Relaxed structures: ZrPtSi

In ZrPtSi, one Zr atom in 8 was replaced by V, Nb or Lu. All runs used one cell of 24 atoms, in which the atoms and the lattice relaxed.

V substituting for Zr in ZrPtSi (F-43m), 1 in 8, spin-polarized, relaxed in PBE (VASP):
{"group": "F-43m", "cell": {"a": 12.192}, "sites": [["Pt", "16e", 0.1247, 0.1247, 0.1247], ["Pt", "16e", 0.1294, 0.1294, 0.6294], ["Si", "4a", 0, 0, 0], ["Si", "4b", 0, 0, 0.5], ["Si", "24g", 0.0027, 0.25, 0.75], ["V", "4d", 0.25, 0.25, 0.75], ["Zr", "4c", 0.25, 0.25, 0.25], ["Zr", "24f", 0, 0, 0.2503]]}

Nb substituting for Zr in ZrPtSi (F-43m), 1 in 8, relaxed in PBE (VASP):
{"group": "F-43m", "cell": {"a": 12.228}, "sites": [["Nb", "4d", 0.25, 0.25, 0.75], ["Pt", "16e", 0.1249, 0.1249, 0.1249], ["Pt", "16e", 0.1282, 0.1282, 0.6282], ["Si", "4a", 0, 0, 0], ["Si", "4b", 0, 0, 0.5], ["Si", "24g", 0.0003, 0.25, 0.75], ["Zr", "4c", 0.25, 0.25, 0.25], ["Zr", "24f", 0, 0, 0.2504]]}

Lu substituting for Zr in ZrPtSi (F-43m), 1 in 8, relaxed in PBE (VASP):
{"group": "F-43m", "cell": {"a": 12.302}, "sites": [["Lu", "4d", 0.25, 0.25, 0.75], ["Pt", "16e", 0.122, 0.122, 0.622], ["Pt", "16e", 0.1252, 0.1252, 0.1252], ["Si", "4a", 0, 0, 0], ["Si", "4b", 0, 0, 0.5], ["Si", "24g", 0.001, 0.25, 0.25], ["Zr", "4c", 0.25, 0.25, 0.25], ["Zr", "24f", 0, 0, 0.2493]]}
